Relaxed structures: K2HgSnSe4

Hydrostatic pressure was applied to K2HgSnSe4. The atoms and the lattice relaxed at each pressure.

K2HgSnSe4 (I-42m), relaxed in WC (GPAW):
{"group": "I-42m", "cell": {"a": 8.001, "c": 6.979}, "sites": [["Hg", "2a", 0, 0, 0], ["K", "4c", 0, 0.5, 0], ["Se", "8i", 0.175, 0.175, 0.7323], ["Sn", "2b", 0, 0, 0.5]]}

K2HgSnSe4 (I-42m), relaxed in r2SCAN+SOC (our DFT code):
{"group": "I-42m", "cell": {"a": 8.118, "c": 7.042}, "sites": [["Hg", "2a", 0, 0, 0], ["K", "4c", 0, 0.5, 0], ["Se", "8i", 0.1712, 0.1712, 0.7318], ["Sn", "2b", 0, 0, 0.5]]}

K2HgSnSe4 (I-42m), at 1 GPa, relaxed in r2SCAN (our DFT code):
{"group": "I-42m", "cell": {"a": 7.994, "c": 6.989}, "sites": [["Hg", "2a", 0, 0, 0], ["K", "4c", 0, 0.5, 0], ["Se", "8i", 0.1744, 0.1744, 0.7314], ["Sn", "2b", 0, 0, 0.5]]}

K2HgSnSe4 (I-42m), at 1 GPa, relaxed in PBEsol (our DFT code):
{"group": "I-42m", "cell": {"a": 7.877, "c": 6.894}, "sites": [["Hg", "2a", 0, 0, 0], ["K", "4c", 0, 0.5, 0], ["Se", "8i", 0.1778, 0.1778, 0.734], ["Sn", "2b", 0, 0, 0.5]]}

K2HgSnSe4 (I-42m), at 1 GPa, relaxed in WC (GPAW):
{"group": "I-42m", "cell": {"a": 7.875, "c": 6.911}, "sites": [["Hg", "2a", 0, 0, 0], ["K", "4c", 0, 0.5, 0], ["Se", "8i", 0.1782, 0.1782, 0.7329], ["Sn", "2b", 0, 0, 0.5]]}

K2HgSnSe4 (I-42m), at 1 GPa, relaxed in r2SCAN+SOC (our DFT code):
{"group": "I-42m", "cell": {"a": 7.992, "c": 6.977}, "sites": [["Hg", "2a", 0, 0, 0], ["K", "4c", 0, 0.5, 0], ["Se", "8i", 0.1742, 0.1742, 0.7324], ["Sn", "2b", 0, 0, 0.5]]}

K2HgSnSe4 (I-42m), at 2 GPa, relaxed in r2SCAN (our DFT code):
{"group": "I-42m", "cell": {"a": 7.892, "c": 6.934}, "sites": [["Hg", "2a", 0, 0, 0], ["K", "4c", 0, 0.5, 0], ["Se", "8i", 0.1768, 0.1768, 0.7319], ["Sn", "2b", 0, 0, 0.5]]}

K2HgSnSe4 (I-42m), at 2 GPa, relaxed in PBEsol (our DFT code):
{"group": "I-42m", "cell": {"a": 7.779, "c": 6.835}, "sites": [["Hg", "2a", 0, 0, 0], ["K", "4c", 0, 0.5, 0], ["Se", "8i", 0.1804, 0.1804, 0.7345], ["Sn", "2b", 0, 0, 0.5]]}

K2HgSnSe4 (I-42m), at 2 GPa, relaxed in WC (GPAW):
{"group": "I-42m", "cell": {"a": 7.777, "c": 6.852}, "sites": [["Hg", "2a", 0, 0, 0], ["K", "4c", 0, 0.5, 0], ["Se", "8i", 0.1808, 0.1808, 0.7334], ["Sn", "2b", 0, 0, 0.5]]}

K2HgSnSe4 (I-42m), at 2 GPa, relaxed in r2SCAN+SOC (our DFT code):
{"group": "I-42m", "cell": {"a": 7.89, "c": 6.922}, "sites": [["Hg", "2a", 0, 0, 0], ["K", "4c", 0, 0.5, 0], ["Se", "8i", 0.1766, 0.1766, 0.7329], ["Sn", "2b", 0, 0, 0.5]]}

K2HgSnSe4 (I-42m), at 4 GPa, relaxed in r2SCAN (our DFT code):
{"group": "I-42m", "cell": {"a": 7.732, "c": 6.842}, "sites": [["Hg", "2a", 0, 0, 0], ["K", "4c", 0, 0.5, 0], ["Se", "8i", 0.1806, 0.1806, 0.7328], ["Sn", "2b", 0, 0, 0.5]]}

K2HgSnSe4 (I-42m), at 4 GPa, relaxed in PBEsol (our DFT code):
{"group": "I-42m", "cell": {"a": 7.625, "c": 6.738}, "sites": [["Hg", "2a", 0, 0, 0], ["K", "4c", 0, 0.5, 0], ["Se", "8i", 0.1845, 0.1845, 0.7353], ["Sn", "2b", 0, 0, 0.5]]}

K2HgSnSe4 (I-42m), at 4 GPa, relaxed in WC (GPAW):
{"group": "I-42m", "cell": {"a": 7.623, "c": 6.756}, "sites": [["Hg", "2a", 0, 0, 0], ["K", "4c", 0, 0.5, 0], ["Se", "8i", 0.185, 0.185, 0.7343], ["Sn", "2b", 0, 0, 0.5]]}

K2HgSnSe4 (I-42m), at 4 GPa, relaxed in r2SCAN+SOC (our DFT code):
{"group": "I-42m", "cell": {"a": 7.731, "c": 6.831}, "sites": [["Hg", "2a", 0, 0, 0], ["K", "4c", 0, 0.5, 0], ["Se", "8i", 0.1804, 0.1804, 0.7338], ["Sn", "2b", 0, 0, 0.5]]}
